Tetragonal AgCuZnGeSe4 from first principles

This crystal was built from AgCuZnSnSe4 (I-4) by replacing Sn by Ge.

The geometry is from r2SCAN (our DFT code, 500 eV cutoff) under symmetry constraints. Single-point runs followed with the hybrid HSE06 (VASP).

Computing times, on virtual CPUs of a shared AMD EPYC server
Method | k-points | One run
r2SCAN (our DFT code) | 9×9×9 | 2.3 min on 2 CPUs
r2SCANh (our DFT code) | 5×5×5 | 64 s on 6 CPUs
HSE06 (VASP) | 5×5×5 | not given
One run is the wall time to compute the 8-atom cell from scratch, at fixed geometry with those k-points, plus any analysis of its bands, orbitals and charges, which differs between methods.

For the thermal conductivity, force constants were fitted to randomly displaced supercells, with k-meshes of their own, for the phonons' Boltzmann equation with three-phonon, four-phonon and isotope scattering. The crystal is perfect, ordered and at its 0 K volume, and conduction and scattering by electrons are left out. With r2SCAN or PBEsol, half of about 90 measured crystals came within a fifth and nine in ten within a factor of 2, not counting the softest and most anharmonic, for which no value is given. Heat that tunnels between modes is added, by Wigner's formula. Where a gap was too narrow for Born charges, long-range dipole forces are left out, which in tests changed a value by up to about 10%. A random alloy can conduct several times less than an ordered one, and tens of times less if its masses differ widely. A learned potential lacks long-range dipole forces, and is typically 10 to 25% from DFT.

The crystal is tetragonal (I-4). Its primitive cell in POSCAR format:
AgCuZnGeSe4
1.0
-2.8585 2.8585 5.6986
2.8585 -2.8585 5.6986
2.8585 2.8585 -5.6986
Cu Zn Se Ag Ge
1 1 4 1 1
Direct
0.25 0.75 0.5
0.5 0.5 0
0.1262 0.6032 0.9954
0.3968 0.3922 0.523
0.6078 0.1309 0.0046
0.8691 0.8738 0.477
0 0 0
0.75 0.25 0.5

Band gap (eV): r2SCAN gives 0.35, HSE06 gives 1.07
Formation energy (eV/atom): r2SCAN gives −0.400
Volume per atom (Å³): r2SCAN gives 23.28
Mean lattice thermal conductivity at 300 K (W/(m K)): r2SCAN gives 1.91

In r2SCAN the valence edge is mainly Se p and Cu d. Local-orbital LDA in the program GPAW disagrees on the band gap, giving 0.00 eV. LDA in the program GPAW disagrees on the band gap, giving 0.00 eV.

At 0 K, r2SCAN finds no imaginary vibration at the zone centre.